Crystal record: TiNiPtAl (F-43m)

This crystal was derived from TiCoPtAl (I-4m2) by replacing Co by Ni.

How was it computed?
The geometry is from r2SCAN (our DFT code, 500 eV cutoff) under symmetry constraints. Values from the hybrid HSE06 (our DFT code) and PBEsol (our DFT code) follow a separate relaxation.

Computing times, on virtual CPUs of a shared AMD EPYC server
Method | k-points | One run
r2SCAN (our DFT code) | 13×13×13 | 73 s on 1 CPU
r2SCAN (VASP) | 13×13×13 | not given
PBEsol (our DFT code) | 13×13×13 | 40 s on 1 CPU
r2SCAN+rVV10 (our DFT code) | 13×13×13 | 34 s on 1 CPU
HSE06 (our DFT code) | 11×11×11 | 33 s on 8 CPUs
RPA@r2SCAN (VASP) | n/a | not given
PBEsol+DMFT (w2dynamics) | 16×16×16 | not given
One run is the wall time to compute the 4-atom cell from scratch, at fixed geometry with those k-points, plus any analysis of its bands, orbitals and charges, which differs between methods. The RPA's time for a cell covers about twenty starts of its program, on the primitive cell and several k-meshes, which count as one run. DMFT's k-points and times are for primitive cells, which can have fewer atoms, and one run covers its bands and all the iterations of its loop.

The cell's proportions changed by 27% as it relaxed. The properties listed below are for a state with no moment on Ni. The Fermi velocity is from interpolated bands, which at times puts it 10 to 20% too low. HSE06 tends to make a metal's bands too wide and its moments too large, so a GGA is often nearer to measurement. The density of states is a broadened average over interpolated bands, and can be 20% or more from the value at the Fermi level itself.

What does the calculation predict?
Property | Method and value
Formation energy (eV/atom) | r2SCAN gives −0.845, HSE06 gives −0.901, PBEsol gives −0.808
Volume per atom (Å³) | r2SCAN gives 13.91, HSE06 gives 13.85, PBEsol gives 13.75
Bulk modulus (GPa) | PBEsol gives 193
Density of states at E_F (states/eV per atom) | r2SCAN gives 0.79, HSE06 gives 0.56, PBEsol gives 0.84
Mean Fermi velocity (10⁵ m/s) | r2SCAN gives 3.1, HSE06 gives 4.1, PBEsol gives 2.9

It has no band gap in r2SCAN, and the states at the Fermi level are mainly Ti d and Ni d. It has none in HSE06 either. Dynamical mean-field theory (PBEsol+DMFT in w2dynamics; U = 8.5 eV and J = 0.93 eV on Ni d; U = 3.7 eV and J = 0.57 eV on Ti d) describes the paramagnet at 600 K. Such results depend on U and J. The paramagnet is a Fermi liquid. It has a mass enhancement of 1.3 and no large unscreened d moment.

What is known of its stability?
At 0 K, PBEsol finds no imaginary vibration at the zone centre, though the machine-learned potential SevenNet-0 finds it unstable, with imaginary vibration at the zone centre (down to 35i cm⁻¹). The RPA's numerical error is about 5 meV per atom in a crystal with a clear gap and 15 in one without, or at times three times that, so it doesn't resolve smaller differences. Its formation energies count from magnetic elements whose own energies can be 0.1 to 0.2 eV per atom off. In RPA@r2SCAN (VASP), at the r2SCAN geometry, this crystal's formation energy from the elements is −0.780 eV/atom.

Where are the atoms?
The crystal is cubic (F-43m). Its primitive cell in extended XYZ format, in Å:
4
Lattice="-2.1424 2.1424 3.0299 2.1424 -2.1424 3.0299 2.1424 2.1424 -3.0299" pbc="T T T"
Al 0 0 3.03
Ti 0 0 0
Ni 2.142 0 1.515
Pt 0 2.142 1.515